Crystal record: GdBiFe2O6 (Pmc21)

The starting structure is Materials Project mp-1224629.

Method
VASP relaxed the atoms and the lattice in PBE+U, with PBE PAW potentials (O, Fe_pv, Gd, Bi), a 520 eV cutoff, Gaussian smearing of 0.05 eV, U = 5.3 eV on Fe d, U = 6 eV on Gd f and 3×4×4 k-points along the computed cell's own vectors. The spins are collinear and spin–orbit coupling is left out, so no moment has an orbital part. An atom's moment is the part within a sphere round it, so the atoms' moments needn't add up to the cell's. In a test, such moments on V to Ni lay typically 0.2 to 0.4 μB from measured ordered moments. In a test, a search of spin orders like the one below ended with antiparallel spins for three in four known antiferromagnets, and with parallel ones for seven in eight ferromagnets.

Computing times, on virtual CPUs of a shared Intel Xeon server
Method | k-points | Work | Runs | Total CPU time
PBE+U (VASP) | 3×4×4 | 1 cell of 20 atoms, relaxed | 6 | 5.8 h
A total includes any relaxation, mostly from another method's geometry, and further runs for band edges, spin states, other properties or references, whose cells and meshes can differ.

The PBE+U formation energy is against the pure elements, each relaxed by the same method but with no U on Fe. It includes the fitted corrections of Wang et al. (2021) that the Materials Project uses: −0.687 eV for each O and −2.256 eV for each Fe. In a test on known compounds, such values lay typically 0.05 eV per atom from measured enthalpies, and over 0.18 in one case of ten. It doesn't show whether the crystal is stable against other compounds.

Structure
The crystal is orthorhombic (Pmc21). Its 20-atom cell in JSON:
{"lattice_angstrom": [[7.8206, 0.0, 0.0], [0.0, 5.4403, 0.0], [0.0, 0.0, 5.6866]], "species": ["O", "O", "O", "O", "O", "O", "O", "O", "O", "O", "O", "O", "Fe", "Fe", "Fe", "Fe", "Gd", "Gd", "Bi", "Bi"], "fractional": [[0.7932, 0.559, 0.8052], [0.2068, 0.441, 0.3052], [0.308, 0.9504, 0.2024], [0.692, 0.0496, 0.7024], [0.692, 0.9504, 0.2024], [0.308, 0.0496, 0.7024], [0.2068, 0.559, 0.8052], [0.7932, 0.441, 0.3052], [0.0, 0.1528, 0.9708], [0.0, 0.8472, 0.4708], [0.5, 0.3538, 0.0349], [0.5, 0.6462, 0.5349], [0.7465, 0.249, 0.9973], [0.2535, 0.751, 0.4973], [0.2535, 0.249, 0.9973], [0.7465, 0.751, 0.4973], [0.5, 0.2349, 0.4364], [0.5, 0.7651, 0.9364], [0.0, 0.2615, 0.5479], [0.0, 0.7385, 0.0479]]}

Spin moments in μB, in the same order of atoms:
PBE+U: 0.01 0.01 0.00 0.00 0.00 0.00 −0.01 −0.01 0.00 0.00 0.00 0.00 4.22 4.22 −4.22 −4.22 6.84 −6.84 0.00 0.00

Results
Net spin moment of the 20-atom cell: PBE+U gives 0.00 μB
Formation energy: PBE+U gives −2.252 eV/atom
Volume: PBE+U gives 12.10 Å³ per atom

In PBE+U the state given has antiparallel spins that cancel, and a gap at the computed k-points. Its spins started with sizes of 5 μB on Fe and 7 μB on Gd. The crystal was first relaxed from a start with parallel spins, and two other patterns of signs were then tried at that geometry. The lower lay 113 meV per atom of Fe or Gd below the first state, so it was relaxed in its turn and is the one given. The first had parallel spins, with a net moment of 34.00 μB for this cell. An order that wasn't tried may lie lower. The relaxation kept the symmetry of the atoms and their starting spins. Any distortions of under 0.02 Å were then averaged out.